Crystal record: RuCu2Al6 (Cmmm)

This crystal was modelled from RuCu2Al6 (Fmmm; itself made from Al2Cu by substitution) by rearranging the Cu and Ru atoms into a pattern of space group Cmmm.

How was it computed?
We optimised the atoms and lattice with plane-wave PBEsol in VASP, keeping the symmetry. For comparison we relaxed it with the machine-learned potential PET-MAD-S 1.6.

Computing times, on virtual CPUs of a shared server
Method | k-points | One run
PBEsol (VASP) | 5×5×5 | 5.4 min on 2 CPUs
PET-MAD-S 1.6 | n/a | under 1 s on 1 CPU
One run is the wall time to compute the 18-atom cell from scratch, at fixed geometry with those k-points, plus any analysis of its bands, orbitals and charges, which differs between methods.

The density of states is a broadened average over interpolated bands, and can be 20% or more from the value at the Fermi level itself.

Where are the atoms?
data_RuCu2Al6
_symmetry_space_group_name_H-M 'Cmmm'
_symmetry_Int_Tables_number 65
_cell_length_a 5.744
_cell_length_b 17.43
_cell_length_c 5.787
_cell_angle_alpha 90
_cell_angle_beta 90
_cell_angle_gamma 90
loop_
_atom_site_label
_atom_site_fract_x
_atom_site_fract_y
_atom_site_fract_z
Al1 0.2527 0.0833 0.2514
Al2 0.25 0.25 0.249
Cu1 0 0 0.5
Cu2 0 0.5 0
Cu3 0 0.1646 0
Ru1 0 0.3331 0.5

What does the calculation predict?
Property | Method and value
Formation energy (eV/atom) | PBEsol gives −0.211, PET-MAD-S 1.6 gives −0.250
Volume per atom (Å³) | PBEsol gives 16.09, PET-MAD-S 1.6 gives 16.23
Bulk modulus (GPa) | PET-MAD-S 1.6 gives 104
Density of states within 0.4 eV of E_F (states/eV per atom) | PBEsol gives 0.44

It has no band gap in PBEsol, and the states at the Fermi level are mainly Ru d and Al p.

What is known of its stability?
At 0 K, PET-MAD-S 1.6 finds it unstable, with imaginary vibration in a supercell of 72 atoms (down to 27i cm⁻¹).